Relaxed structures: TaCl2I2

One point defect at a time was put into TaCl2I2: I vacancy (site 2 of 2); Cu interstitial. The perfect cell has 30 atoms. Its lattice was held, and the atoms relaxed.

TaCl2I2 (Immm), relaxed in r2SCAN+D3(BJ) (VASP):
{"group": "Immm", "cell": {"a": 7.511, "b": 8.206, "c": 9.848}, "sites": [["Cl", "8n", 0.23, 0.2182, 0.5], ["I", "4i", 0, 0, 0.1929], ["I", "4j", 0, 0.5, 0.2698], ["Ta", "4e", 0.208, 0.5, 0.5]]}

TaCl2I2 (Immm), relaxed in rev-vdW-DF2 (VASP):
{"group": "Immm", "cell": {"a": 7.512, "b": 8.165, "c": 9.751}, "sites": [["Cl", "8n", 0.2299, 0.2158, 0.5], ["I", "4i", 0, 0, 0.1954], ["I", "4j", 0, 0.5, 0.2665], ["Ta", "4e", 0.2084, 0.5, 0.5]]}

A neutral I vacancy (site 2 of 2) in TaCl2I2 (Immm), 30-atom cell, spin-polarized, relaxed in r2SCAN+D3(BJ) (VASP):
{"group": "Imm2", "cell": {"a": 8.206, "b": 22.534, "c": 9.848}, "sites": [["Cl", "8e", 0.2186, 0.2545, 0.5005], ["Cl", "8e", 0.2187, 0.4091, 0.5], ["Cl", "8e", 0.2222, 0.0728, 0.5101], ["I", "2a", 0, 0, 0.1951], ["I", "2a", 0, 0, 0.8122], ["I", "2b", 0, 0.5, 0.7526], ["I", "4d", 0, 0.1676, 0.7729], ["I", "4d", 0, 0.1688, 0.231], ["I", "4d", 0, 0.3333, 0.7997], ["I", "4d", 0, 0.3391, 0.1916], ["Ta", "4d", 0, 0.0984, 0.0025], ["Ta", "4d", 0, 0.2385, 0.0001], ["Ta", "4d", 0, 0.4333, 0.9842]]}

A neutral I vacancy (site 2 of 2) in TaCl2I2 (Immm), 30-atom cell, spin-polarized, relaxed in rev-vdW-DF2 (VASP):
{"group": "Imm2", "cell": {"a": 8.165, "b": 22.536, "c": 9.751}, "sites": [["Cl", "8e", 0.2161, 0.2547, 0.5006], ["Cl", "8e", 0.2163, 0.4094, 0.4994], ["Cl", "8e", 0.2197, 0.0731, 0.51], ["I", "2a", 0, 0, 0.1974], ["I", "2a", 0, 0, 0.8101], ["I", "2b", 0, 0.5, 0.7505], ["I", "4d", 0, 0.1676, 0.7698], ["I", "4d", 0, 0.1686, 0.2343], ["I", "4d", 0, 0.3332, 0.7976], ["I", "4d", 0, 0.3388, 0.1945], ["Ta", "4d", 0, 0.0982, 0.0025], ["Ta", "4d", 0, 0.2388, 0.0003], ["Ta", "4d", 0, 0.4329, 0.9852]]}

A neutral Cu interstitial in TaCl2I2 (Immm), 30-atom cell, spin-polarized, relaxed in r2SCAN+D3(BJ) (VASP):
31
Lattice="0 -8.2065 0 0 0 9.8481 -11.2668 4.1032 4.9241" pbc="T T T"
I 0 -0.005 1.898
I -3.796 -0.069 2.226
I 0 -4.284 2.503
I -3.719 -4.166 2.987
Cu 0 -1.956 3.577
Cl -1.702 -6.516 4.886
Ta -9.018 -4.181 4.877
Ta -5.902 -4.175 4.887
Ta -1.471 -4.207 4.877
Cl -9.239 -1.873 4.92
Cl -5.773 -1.859 4.886
Cl -1.817 -1.792 4.936
Cl -9.255 1.726 4.935
Cl -5.777 1.716 4.875
I -3.715 -4.188 6.78
I -7.471 -4.172 7.15
I 0 -4.147 7.188
I -3.782 -0.066 7.547
I -7.548 -0.062 7.911
I 0 -0.063 7.942
Cl -5.494 -5.963 9.81
Cl -2.028 -5.977 9.845
Cl -9.565 -2.413 9.81
Cl -5.49 -2.387 9.799
Ta -9.796 -0.103 9.801
Ta -5.365 -0.072 9.811
Ta -2.248 -0.077 9.801
Cl -2.012 -2.377 9.86
Cl -9.449 2.311 9.86
I -7.552 -0.085 11.704
I -7.484 -4.17 12.471

A neutral Cu interstitial in TaCl2I2 (Immm), 30-atom cell, spin-polarized, relaxed in rev-vdW-DF2 (VASP):
31
Lattice="0 -8.1651 0 0 0 9.7514 -11.2679 4.0826 4.8757" pbc="T T T"
I 0 -8.144 1.889
I -3.788 -0.064 2.24
I 0 -4.292 2.459
I -3.722 -4.146 2.934
Cu 0 -1.97 3.545
Cl -1.704 -6.503 4.846
Ta -9.017 -4.153 4.825
Ta -5.918 -4.155 4.84
Ta -1.505 -4.188 4.826
Cl -5.768 -1.829 4.84
Cl -5.782 1.685 4.825
Cl -9.233 -1.832 4.865
Cl -1.833 -1.774 4.906
Cl -9.264 1.702 4.889
I -3.721 -4.176 6.739
I -7.48 -4.146 7.116
I 0 -4.121 7.129
I -3.783 -0.061 7.434
I -7.546 -0.063 7.81
I 0 -0.053 7.832
Cl -5.5 -5.912 9.715
Cl -2.035 -5.915 9.74
Cl -9.564 -2.42 9.722
Cl -5.486 -2.397 9.701
Ta -9.763 -0.105 9.701
Ta -5.35 -0.072 9.716
Ta -2.251 -0.07 9.701
Cl -2.004 -2.38 9.764
Cl -9.434 2.308 9.782
I -7.547 -0.093 11.615
I -7.484 -4.144 12.31
